Relaxed structures: TaAs2

In TaAs2, a fraction x of the As atoms was replaced by P. Every composition used one cell of 12 atoms with 8 of these sites, and the atoms and the lattice relaxed.

TaAs2 (P-1), relaxed in LDA (GPAW):
{"group": "P-1", "cell": {"a": 3.353, "b": 4.929, "c": 6.94, "alpha": 91.72, "beta": 103.96, "gamma": 109.85}, "sites": [["As", "2i", 0.2965, 0.7023, 0.8912], ["As", "2i", 0.3866, 0.2467, 0.5275], ["Ta", "2i", 0.0384, 0.8815, 0.195]]}

TaAs2 (P-1), relaxed in SCAN+rVV10 (VASP):
{"group": "P-1", "cell": {"a": 3.385, "b": 4.949, "c": 6.979, "alpha": 91.45, "beta": 104.01, "gamma": 109.96}, "sites": [["As", "2i", 0.2981, 0.7026, 0.8938], ["As", "2i", 0.3862, 0.2465, 0.5274], ["Ta", "2i", 0.0394, 0.8822, 0.1955]]}

Ta4As5P3 (P1), relaxed in PBEsol (VASP):
12
Lattice="-4.583 1.6643 0.0014 0.0015 6.6613 -0.0016 -0.7895 -1.6639 -6.6278" pbc="T T T"
P -2.002 -0.001 -5.947
As -2.05 3.334 -5.889
Ta -4.666 3.311 -5.29
Ta -4.618 6.678 -5.302
P -3.917 1.663 -3.486
P -3.907 4.995 -3.502
As -1.585 5.004 -3.155
As -1.604 1.662 -3.145
Ta -0.679 0.013 -1.303
Ta -0.668 3.319 -1.316
As -3.258 3.331 -0.72
As -3.271 6.661 -0.714

Ta4As5P3 (P1), relaxed in LDA (GPAW):
12
Lattice="-4.5527 1.6543 0.0005 0.0015 6.6216 -0.0018 -0.7857 -1.6538 -6.5839" pbc="T T T"
P -1.992 -0.001 -5.905
As -2.037 3.314 -5.85
Ta -4.636 3.292 -5.258
Ta -4.59 6.638 -5.269
P -3.891 1.653 -3.465
P -3.88 4.965 -3.481
As -1.59 1.653 -3.122
As -1.572 4.973 -3.132
Ta -0.676 0.013 -1.294
Ta -0.665 3.299 -1.307
As -3.239 3.311 -0.716
As -3.252 6.621 -0.712

Ta4As3P5 (P1), relaxed in PBEsol (VASP):
12
Lattice="-4.5103 1.6439 -0.0091 0.0019 6.5807 -0.002 -0.7924 -1.6434 -6.621" pbc="T T T"
P -1.996 0.002 -5.94
P -2.007 3.29 -5.936
Ta -4.585 3.302 -5.318
Ta -4.573 6.568 -5.33
P -3.873 1.641 -3.491
P -3.854 4.938 -3.502
As -1.566 4.938 -3.161
As -1.577 1.646 -3.143
Ta -0.693 -0.015 -1.278
Ta -0.639 3.31 -1.294
As -3.199 3.286 -0.728
P -3.242 6.582 -0.671

Ta4As3P5 (P1), relaxed in LDA (GPAW):
12
Lattice="-4.4826 1.6348 -0.0092 0.0016 6.5434 -0.0016 -0.7878 -1.6345 -6.578" pbc="T T T"
P -1.985 0.001 -5.899
P -1.995 3.271 -5.895
Ta -4.557 3.282 -5.285
Ta -4.547 6.531 -5.295
P -3.848 1.632 -3.471
P -3.83 4.91 -3.481
As -1.564 1.637 -3.121
As -1.555 4.911 -3.137
Ta -0.689 -0.015 -1.27
Ta -0.638 3.29 -1.286
As -3.182 3.268 -0.724
P -3.223 6.545 -0.669

Ta4As3P5 (P1), relaxed in SCAN+rVV10 (VASP):
12
Lattice="-4.4969 1.6545 -0.0021 0.0009 6.6204 -0.0006 -0.7799 -1.6546 -6.6148" pbc="T T T"
P -1.973 0.003 -5.945
P -1.986 3.306 -5.939
Ta -4.563 3.32 -5.303
Ta -4.553 6.607 -5.314
P -3.852 1.651 -3.487
P -3.835 4.966 -3.5
As -1.559 4.97 -3.152
As -1.568 1.656 -3.136
Ta -0.692 -0.015 -1.276
Ta -0.639 3.329 -1.295
As -3.195 3.307 -0.707
P -3.241 6.621 -0.652

Ta2AsP3 (P1), relaxed in r2SCAN (VASP):
12
Lattice="-4.4854 1.6582 -0.0079 0.0008 6.6352 -0.0008 -0.786 -1.6581 -6.6523" pbc="T T T"
P -1.983 0.001 -5.985
P -1.982 3.319 -5.986
Ta -4.548 3.317 -5.358
Ta -4.547 6.634 -5.358
P -3.828 1.658 -3.519
P -3.827 4.976 -3.52
As -1.562 1.66 -3.164
As -1.561 4.977 -3.164
Ta -0.666 0.001 -1.289
Ta -0.665 3.318 -1.289
P -3.227 3.316 -0.667
P -3.227 6.634 -0.667

Ta2AsP3 (P1), relaxed in PBEsol (VASP):
12
Lattice="-4.4698 1.6339 -0.016 0.0018 6.5406 -0.0011 -0.7954 -1.6342 -6.622" pbc="T T T"
P -1.997 0 -5.946
P -1.996 3.27 -5.947
Ta -4.542 3.269 -5.346
Ta -4.541 6.539 -5.347
P -3.836 1.634 -3.506
P -3.835 4.904 -3.506
As -1.558 1.637 -3.154
As -1.557 4.907 -3.154
Ta -0.659 0.001 -1.28
Ta -0.658 3.271 -1.281
P -3.201 3.27 -0.683
P -3.2 6.54 -0.684

Ta2AsP3 (P1), relaxed in LDA (GPAW):
12
Lattice="-4.4446 1.6249 -0.0165 0.0019 6.5047 -0.0011 -0.7918 -1.6253 -6.579" pbc="T T T"
P -1.988 0 -5.906
P -1.987 3.252 -5.907
Ta -4.519 3.251 -5.312
Ta -4.518 6.503 -5.313
P -3.813 1.625 -3.485
P -3.812 4.877 -3.486
As -1.547 1.628 -3.131
As -1.546 4.88 -3.131
Ta -0.656 0.001 -1.272
Ta -0.655 3.253 -1.273
P -3.184 3.252 -0.682
P -3.183 6.504 -0.682

TaP2 (P-1), relaxed in LDA (GPAW):
{"group": "P-1", "cell": {"a": 3.234, "b": 4.677, "c": 6.719, "alpha": 91.34, "beta": 103.9, "gamma": 110.21}, "sites": [["P", "2i", 0.3014, 0.7049, 0.8971], ["P", "2i", 0.3909, 0.2575, 0.5254], ["Ta", "2i", 0.0401, 0.88, 0.1995]]}

TaP2 (P-1), relaxed in SCAN+rVV10 (VASP):
{"group": "P-1", "cell": {"a": 3.271, "b": 4.696, "c": 6.759, "alpha": 91.08, "beta": 103.97, "gamma": 110.35}, "sites": [["P", "2i", 0.3039, 0.7065, 0.9003], ["P", "2i", 0.3916, 0.2591, 0.5254], ["Ta", "2i", 0.0404, 0.8804, 0.2004]]}
